Relaxed structures: SnGeSb2Te5

A uniaxial stress strained SnGeSb2Te5 along [001]. Positive strain is tensile. Indices refer to the conventional cell of the ordered crystal (Cm). The atoms and the rest of the lattice relaxed, so that the only stress is the imposed one.

SnGeSb2Te5 (Cm), relaxed in r2SCAN (VASP):
{"group": "Cm", "cell": {"a": 13.869, "b": 6.177, "c": 9.803, "beta": 134.92}, "sites": [["Ge", "2a", 0.2761, 0, 0.1955], ["Sb", "2a", 0.1156, 0, 0.432], ["Sb", "2a", 0.3937, 0.5, 0.5747], ["Sn", "2a", 0.4992, 0, 0.0145], ["Te", "2a", 0.0084, 0, 0.0003], ["Te", "2a", 0.1081, 0.5, 0.4078], ["Te", "2a", 0.2011, 0, 0.7957], ["Te", "2a", 0.3026, 0.5, 0.1997], ["Te", "2a", 0.3951, 0, 0.5798]]}

SnGeSb2Te5 (Cm), relaxed in LDA (CP2K):
{"group": "Cm", "cell": {"a": 13.471, "b": 6.092, "c": 9.485, "beta": 134.52}, "sites": [["Ge", "2a", 0.2777, 0, 0.1838], ["Sb", "2a", 0.1164, 0, 0.4224], ["Sb", "2a", 0.3914, 0.5, 0.5718], ["Sn", "2a", 0.4988, 0, 0.0162], ["Te", "2a", 0.006, 0, 0.0037], ["Te", "2a", 0.1049, 0.5, 0.4166], ["Te", "2a", 0.202, 0, 0.8064], ["Te", "2a", 0.2995, 0.5, 0.1886], ["Te", "2a", 0.4033, 0, 0.5904]]}

SnGeSb2Te5 (Cm), -1% uniaxial strain along [001], relaxed in r2SCAN (VASP):
{"group": "Cm", "cell": {"a": 13.784, "b": 6.178, "c": 9.706, "beta": 134.46}, "sites": [["Ge", "2a", 0.2753, 0, 0.1914], ["Sb", "2a", 0.1161, 0, 0.4309], ["Sb", "2a", 0.3925, 0.5, 0.5733], ["Sn", "2a", 0.4982, 0, 0.0138], ["Te", "2a", 0.0089, 0, 0.0025], ["Te", "2a", 0.1089, 0.5, 0.4115], ["Te", "2a", 0.2017, 0, 0.7987], ["Te", "2a", 0.3026, 0.5, 0.1976], ["Te", "2a", 0.3957, 0, 0.5803]]}

SnGeSb2Te5 (Cm), -1% uniaxial strain along [001], relaxed in PBE (GPAW):
{"group": "Cm", "cell": {"a": 13.766, "b": 6.2, "c": 9.683, "beta": 134.15}, "sites": [["Ge", "2a", 0.2773, 0, 0.1881], ["Sb", "2a", 0.1164, 0, 0.427], ["Sb", "2a", 0.3959, 0.5, 0.5764], ["Sn", "2a", 0.0016, 0.5, 0.0187], ["Te", "2a", 0.0085, 0, 0.0032], ["Te", "2a", 0.1064, 0.5, 0.4138], ["Te", "2a", 0.1977, 0, 0.7966], ["Te", "2a", 0.3011, 0.5, 0.1957], ["Te", "2a", 0.3951, 0, 0.5806]]}

SnGeSb2Te5 (Cm), -1% uniaxial strain along [001], relaxed in LDA (CP2K):
{"group": "Cm", "cell": {"a": 13.382, "b": 6.091, "c": 9.395, "beta": 133.95}, "sites": [["Ge", "2a", 0.278, 0, 0.18], ["Sb", "2a", 0.1166, 0, 0.4188], ["Sb", "2a", 0.3896, 0.5, 0.5695], ["Sn", "2a", 0.4974, 0, 0.015], ["Te", "2a", 0.0074, 0, 0.0068], ["Te", "2a", 0.1053, 0.5, 0.421], ["Te", "2a", 0.2018, 0, 0.8084], ["Te", "2a", 0.2995, 0.5, 0.1874], ["Te", "2a", 0.4045, 0, 0.593]]}

SnGeSb2Te5 (Cm), +1% uniaxial strain along [001], relaxed in r2SCAN (VASP):
{"group": "Cm", "cell": {"a": 13.915, "b": 6.177, "c": 9.806, "beta": 134.63}, "sites": [["Ge", "2a", 0.0772, 0, 0.354], ["Sb", "2a", 0.1824, 0.5, 0.7975], ["Sb", "2a", 0.3189, 0, 0.2132], ["Sn", "2a", 0.4851, 0, 0.9844], ["Te", "2a", 0.0097, 0, 0.018], ["Te", "2a", 0.1008, 0.5, 0.4038], ["Te", "2a", 0.2033, 0, 0.811], ["Te", "2a", 0.3148, 0.5, 0.2096], ["Te", "2a", 0.4078, 0, 0.6086]]}

SnGeSb2Te5 (Cm), +1% uniaxial strain along [001], relaxed in PBE (GPAW):
{"group": "Cm", "cell": {"a": 13.946, "b": 6.197, "c": 9.855, "beta": 134.9}, "sites": [["Ge", "2a", 0.0824, 0, 0.804], ["Sb", "2a", 0.1854, 0.5, 0.5701], ["Sb", "2a", 0.3187, 0, 0.4212], ["Sn", "2a", 0.484, 0, 0.9815], ["Te", "2a", 0.009, 0, 0.001], ["Te", "2a", 0.1011, 0.5, 0.7993], ["Te", "2a", 0.1993, 0, 0.5938], ["Te", "2a", 0.3143, 0.5, 0.4209], ["Te", "2a", 0.4058, 0, 0.2083]]}

SnGeSb2Te5 (Cm), +1% uniaxial strain along [001], relaxed in LDA (CP2K):
{"group": "Cm", "cell": {"a": 13.54, "b": 6.092, "c": 9.579, "beta": 134.93}, "sites": [["Ge", "2a", 0.0892, 0, 0.3674], ["Sb", "2a", 0.1903, 0.5, 0.8065], ["Sb", "2a", 0.3188, 0, 0.2118], ["Sn", "2a", 0.4829, 0, 0.9832], ["Te", "2a", 0.0045, 0, 0.0094], ["Te", "2a", 0.1093, 0.5, 0.4088], ["Te", "2a", 0.1924, 0, 0.7963], ["Te", "2a", 0.3141, 0.5, 0.2163], ["Te", "2a", 0.3985, 0, 0.6004]]}

SnGeSb2Te5 (Cm), +2% uniaxial strain along [001], relaxed in r2SCAN (VASP):
{"group": "Cm", "cell": {"a": 13.947, "b": 6.176, "c": 9.792, "beta": 134.19}, "sites": [["Ge", "2a", 0.074, 0, 0.3517], ["Sb", "2a", 0.1814, 0.5, 0.7958], ["Sb", "2a", 0.3187, 0, 0.2133], ["Sn", "2a", 0.4855, 0, 0.985], ["Te", "2a", 0.0112, 0, 0.0194], ["Te", "2a", 0.0986, 0.5, 0.402], ["Te", "2a", 0.2061, 0, 0.8133], ["Te", "2a", 0.3143, 0.5, 0.2087], ["Te", "2a", 0.4103, 0, 0.6108]]}

SnGeSb2Te5 (Cm), +2% uniaxial strain along [001], relaxed in PBE (GPAW):
{"group": "Cm", "cell": {"a": 13.993, "b": 6.197, "c": 9.843, "beta": 134.53}, "sites": [["Ge", "2a", 0.0789, 0, 0.3581], ["Sb", "2a", 0.1839, 0.5, 0.7985], ["Sb", "2a", 0.3184, 0, 0.216], ["Sn", "2a", 0.4847, 0, 0.9866], ["Te", "2a", 0.0108, 0, 0.019], ["Te", "2a", 0.099, 0.5, 0.4015], ["Te", "2a", 0.2025, 0, 0.8078], ["Te", "2a", 0.3137, 0.5, 0.2068], ["Te", "2a", 0.4082, 0, 0.6057]]}

SnGeSb2Te5 (Cm), +2% uniaxial strain along [001], relaxed in LDA (CP2K):
{"group": "Cm", "cell": {"a": 13.556, "b": 6.092, "c": 9.56, "beta": 134.43}, "sites": [["Ge", "2a", 0.0858, 0, 0.3644], ["Sb", "2a", 0.1878, 0.5, 0.8036], ["Sb", "2a", 0.3182, 0, 0.2118], ["Sn", "2a", 0.4834, 0, 0.9839], ["Te", "2a", 0.0063, 0, 0.0109], ["Te", "2a", 0.1075, 0.5, 0.4073], ["Te", "2a", 0.1959, 0, 0.7992], ["Te", "2a", 0.3145, 0.5, 0.216], ["Te", "2a", 0.4007, 0, 0.6028]]}

SnGeSb2Te5 (Cm), +2% uniaxial strain along [001], other dimensions held, relaxed in r2SCAN (VASP):
{"group": "Cm", "cell": {"a": 14.009, "b": 6.178, "c": 9.822, "beta": 134.45}, "sites": [["Ge", "2a", 0.0738, 0, 0.7962], ["Sb", "2a", 0.1818, 0.5, 0.5664], ["Sb", "2a", 0.3193, 0, 0.4243], ["Sn", "2a", 0.485, 0, 0.9847], ["Te", "2a", 0.0108, 0, 0.0026], ["Te", "2a", 0.0977, 0.5, 0.7941], ["Te", "2a", 0.2061, 0, 0.5997], ["Te", "2a", 0.3146, 0.5, 0.4206], ["Te", "2a", 0.4109, 0, 0.2114]]}

SnGeSb2Te5 (Cm), +2% uniaxial strain along [001], other dimensions held, relaxed in PBE (GPAW):
{"group": "Cm", "cell": {"a": 13.994, "b": 6.199, "c": 9.866, "beta": 134.53}, "sites": [["Ge", "2a", 0.0787, 0, 0.7993], ["Sb", "2a", 0.1842, 0.5, 0.569], ["Sb", "2a", 0.3185, 0, 0.4202], ["Sn", "2a", 0.4843, 0, 0.9814], ["Te", "2a", 0.0106, 0, 0.0026], ["Te", "2a", 0.098, 0.5, 0.7952], ["Te", "2a", 0.2026, 0, 0.5986], ["Te", "2a", 0.3143, 0.5, 0.4214], ["Te", "2a", 0.4089, 0, 0.2123]]}

SnGeSb2Te5 (Cm), +2% uniaxial strain along [001], other dimensions held, relaxed in LDA (CP2K):
{"group": "Cm", "cell": {"a": 13.604, "b": 6.092, "c": 9.599, "beta": 134.64}, "sites": [["Ge", "2a", 0.0854, 0, 0.8068], ["Sb", "2a", 0.1874, 0.5, 0.5708], ["Sb", "2a", 0.3179, 0, 0.4243], ["Sn", "2a", 0.4837, 0, 0.9827], ["Te", "2a", 0.006, 0, 0.0014], ["Te", "2a", 0.1063, 0.5, 0.8054], ["Te", "2a", 0.1967, 0, 0.5947], ["Te", "2a", 0.3154, 0.5, 0.4142], ["Te", "2a", 0.4012, 0, 0.1998]]}
